Crystal record: MgLu3Rh3ZnCu (Pm)

This crystal was modelled from MgY3Rh3Zn2 (Amm2) by replacing Y by Lu, then replacing 50% of the Zn by Cu in an ordered pattern.

Method
Structure relaxed by r2SCAN in the program VASP. Relaxed separately: PBEsol (VASP) and the machine-learned potential PET-OMAD-S.

Computing times, on virtual CPUs of a shared Intel Xeon server
Method | k-points | One run
r2SCAN (VASP) | 8×5×5 | not given
r2SCAN (GPAW) | 8×5×5 | 10 min on 8 CPUs
PBEsol (VASP) | 8×5×5 | not given
PET-OMAD-S | n/a | under 1 s on 1 CPU
One run is the wall time to compute the 9-atom cell from scratch, at fixed geometry with those k-points, plus any analysis of its bands, orbitals and charges, which differs between methods.

The density of states is a broadened average over interpolated bands, and can be 20% or more from the value at the Fermi level itself.

Properties
Property | Method and value
Formation energy (eV/atom) | r2SCAN gives −0.674, PBEsol gives −0.597, PET-OMAD-S gives −0.603
Volume per atom (Å³) | r2SCAN gives 18.18, PBEsol gives 17.81, PET-OMAD-S gives 17.75
Bulk modulus (GPa) | PET-OMAD-S gives 107
Density of states within 0.4 eV of E_F (states/eV per atom) | r2SCAN gives 0.42, PBEsol gives 0.45

It has no band gap in r2SCAN.

Stability
At 0 K, PET-OMAD-S finds no imaginary vibration in a supercell of 72 atoms. Its r2SCAN energy of mixing from MgLu3Rh3Zn2 and MgLu3Rh3Cu2 in the Amm2 structure is −5 meV/atom.

Structure
The crystal is monoclinic (Pm). Its primitive cell in POSCAR format:
MgLu3Rh3ZnCu
1.0
3.886 0 0
0 6.0378 3.4813
0 -6.043 3.4904
Mg Cu Zn Lu Rh
1 1 1 3 3
Direct
0.5 0.6397 0.6395
0.5 0.4031 0.1545
0.5 0.1546 0.4015
0 0.0038 0.001
0 0.8065 0.3903
0 0.3938 0.816
0 0.3918 0.3946
0.5 0.0658 0.7304
0.5 0.7343 0.0654